Relaxed structures: WIrO6

A uniaxial stress strained WIrO6 along [001]. Positive strain is tensile. The atoms and the rest of the lattice relaxed, so that the only stress is the imposed one.

WIrO6 (P4/mmm), relaxed in r2SCAN (VASP):
{"group": "P4/mmm", "cell": {"a": 5.353, "c": 3.776}, "sites": [["Ir", "1b", 0, 0, 0.5], ["O", "1a", 0, 0, 0], ["O", "1c", 0.5, 0.5, 0], ["O", "4k", 0.2506, 0.2506, 0.5], ["W", "1d", 0.5, 0.5, 0.5]]}

WIrO6 (P4/mmm), relaxed in PBEsol (VASP):
{"group": "P4/mmm", "cell": {"a": 5.344, "c": 3.773}, "sites": [["Ir", "1b", 0, 0, 0.5], ["O", "1a", 0, 0, 0], ["O", "1c", 0.5, 0.5, 0], ["O", "4k", 0.2502, 0.2502, 0.5], ["W", "1d", 0.5, 0.5, 0.5]]}

WIrO6 (P4/mmm), -2.4% uniaxial strain along [001], relaxed in r2SCAN (VASP):
{"group": "P4/mmm", "cell": {"a": 5.364, "c": 3.685}, "sites": [["Ir", "1b", 0, 0, 0.5], ["O", "1a", 0, 0, 0], ["O", "1c", 0.5, 0.5, 0], ["O", "4k", 0.2505, 0.2505, 0.5], ["W", "1d", 0.5, 0.5, 0.5]]}

WIrO6 (P4/mmm), -2.4% uniaxial strain along [001], relaxed in PBEsol (VASP):
{"group": "P4/mmm", "cell": {"a": 5.354, "c": 3.682}, "sites": [["Ir", "1b", 0, 0, 0.5], ["O", "1a", 0, 0, 0], ["O", "1c", 0.5, 0.5, 0], ["O", "4k", 0.2502, 0.2502, 0.5], ["W", "1d", 0.5, 0.5, 0.5]]}

WIrO6 (P4/mmm), -1.2% uniaxial strain along [001], relaxed in r2SCAN (VASP):
{"group": "P4/mmm", "cell": {"a": 5.359, "c": 3.731}, "sites": [["Ir", "1b", 0, 0, 0.5], ["O", "1a", 0, 0, 0], ["O", "1c", 0.5, 0.5, 0], ["O", "4k", 0.2506, 0.2506, 0.5], ["W", "1d", 0.5, 0.5, 0.5]]}

WIrO6 (P4/mmm), -1.2% uniaxial strain along [001], relaxed in PBEsol (VASP):
{"group": "P4/mmm", "cell": {"a": 5.349, "c": 3.727}, "sites": [["Ir", "1b", 0, 0, 0.5], ["O", "1a", 0, 0, 0], ["O", "1c", 0.5, 0.5, 0], ["O", "4k", 0.2502, 0.2502, 0.5], ["W", "1d", 0.5, 0.5, 0.5]]}

WIrO6 (P4/mmm), +1.2% uniaxial strain along [001], relaxed in r2SCAN (VASP):
{"group": "P4/mmm", "cell": {"a": 5.348, "c": 3.821}, "sites": [["Ir", "1b", 0, 0, 0.5], ["O", "1a", 0, 0, 0], ["O", "1c", 0.5, 0.5, 0], ["O", "4k", 0.2506, 0.2506, 0.5], ["W", "1d", 0.5, 0.5, 0.5]]}

WIrO6 (P4/mmm), +1.2% uniaxial strain along [001], relaxed in PBEsol (VASP):
{"group": "P4/mmm", "cell": {"a": 5.339, "c": 3.818}, "sites": [["Ir", "1b", 0, 0, 0.5], ["O", "1a", 0, 0, 0], ["O", "1c", 0.5, 0.5, 0], ["O", "4k", 0.2503, 0.2503, 0.5], ["W", "1d", 0.5, 0.5, 0.5]]}

WIrO6 (P4/mmm), +2.4% uniaxial strain along [001], relaxed in r2SCAN (VASP):
{"group": "P4/mmm", "cell": {"a": 5.343, "c": 3.867}, "sites": [["Ir", "1b", 0, 0, 0.5], ["O", "1a", 0, 0, 0], ["O", "1c", 0.5, 0.5, 0], ["O", "4k", 0.2506, 0.2506, 0.5], ["W", "1d", 0.5, 0.5, 0.5]]}

WIrO6 (P4/mmm), +2.4% uniaxial strain along [001], relaxed in PBEsol (VASP):
{"group": "P4/mmm", "cell": {"a": 5.335, "c": 3.863}, "sites": [["Ir", "1b", 0, 0, 0.5], ["O", "1a", 0, 0, 0], ["O", "1c", 0.5, 0.5, 0], ["O", "4k", 0.2503, 0.2503, 0.5], ["W", "1d", 0.5, 0.5, 0.5]]}

WIrO6 (P4/mmm), +2.4% uniaxial strain along [001], other dimensions held, relaxed in r2SCAN (VASP):
{"group": "P4/mmm", "cell": {"a": 5.353, "c": 3.867}, "sites": [["Ir", "1b", 0, 0, 0.5], ["O", "1a", 0, 0, 0], ["O", "1c", 0.5, 0.5, 0], ["O", "4k", 0.2507, 0.2507, 0.5], ["W", "1d", 0.5, 0.5, 0.5]]}

WIrO6 (P4/mmm), +2.4% uniaxial strain along [001], other dimensions held, relaxed in PBEsol (VASP):
{"group": "P4/mmm", "cell": {"a": 5.344, "c": 3.863}, "sites": [["Ir", "1b", 0, 0, 0.5], ["O", "1a", 0, 0, 0], ["O", "1c", 0.5, 0.5, 0], ["O", "4k", 0.2503, 0.2503, 0.5], ["W", "1d", 0.5, 0.5, 0.5]]}
